Crystal record: CuGaAl (I4mm)

This crystal was built from CuGaAl (F-43m) by relaxing it anew from a structure of space group I4mm.

How was it computed?
Our DFT code relaxed the cell in r2SCAN, with our DFT code's soft PAW datasets, plane waves to 500 eV, Gaussian smearing of 0.1 eV. A copy was also relaxed with PBEsol (our DFT code).

Computing times, on virtual CPUs of a shared AMD EPYC server
Method | k-points | One run
r2SCAN (our DFT code) | 13×13×13 | 46 s on 1 CPU
PBEsol (our DFT code) | 13×13×13 | 27 s on 1 CPU
TPSS (VASP) | 13×13×13 | not given
HSE06 (our DFT code) | 11×11×11 | 47 s on 4 CPUs
RPA@r2SCAN (VASP) | n/a | not given
One run is the wall time to compute the 3-atom cell from scratch, at fixed geometry with those k-points, plus any analysis of its bands, orbitals and charges, which differs between methods. The RPA's time for a cell covers about twenty starts of its program, on the primitive cell and several k-meshes, which count as one run.

A machine-learned potential finds that this structure, once disturbed, distorts and gains at least 59 meV per atom. The plasma energy is the unscreened one, from the bands' slopes on the Fermi surface, which was sampled on a fine grid of its own, and not on the k-mesh. It is not the plasmon's energy, which is shifted by transitions between bands. Among metals that have been measured, Drude fits to optical data mostly come within 10% of such values for simple and noble metals. They are up to about 40% lower for transition metals and their compounds, and lower still for strongly correlated ones. The mean over directions is a root mean square. The product ρλ of resistivity and mean free path follows from the Fermi surface alone, which was sampled on a fine grid of its own, and not on the k-mesh. It assumes one mean free path λ for all electrons, and gives neither ρ nor λ by itself. The smaller it is, the less resistivity a thin film's or wire's surfaces add. As a guide to real films it is rough: among metals that have been measured, fits to resistivity against thickness match it for some, and are larger for most, at times tenfold. The mean over directions is a harmonic one.

Where are the atoms?
The crystal is tetragonal (I4mm). Its primitive cell in POSCAR format:
CuGaAl
1.0
0 -2.7613 0
-2.7613 0 0
1.3806 -1.3806 -5.6716
Al Cu Ga
1 1 1
Direct
0.6473 0.3527 0.7054
0.9985 0.0015 0.003
0.3372 0.6628 0.3256

What does the calculation predict?
Method | Formation energy (eV/atom) | Volume per atom (Å³) | Drude plasma energy (mean over directions), in eV | Resistivity times mean free path, ρλ (mean over directions), in 10⁻¹⁶ Ω m²
r2SCAN | −0.021 | 14.41 | 10.49 | 6.25
PBEsol | −0.059 | 14.40 | 10.46 | 6.14

It has no band gap in r2SCAN. It has none in HSE06 either.

What is known of its stability?
At 0 K, PBEsol finds it unstable against strain. In r2SCAN another structure, of space group F-43m, lies 147 meV/atom lower. The RPA's numerical error is about 5 meV per atom in a crystal with a clear gap and 15 in one without, or at times three times that, so it doesn't resolve smaller differences. In RPA@r2SCAN (VASP), at the r2SCAN geometry, this crystal's formation energy from the elements is −0.022 eV/atom.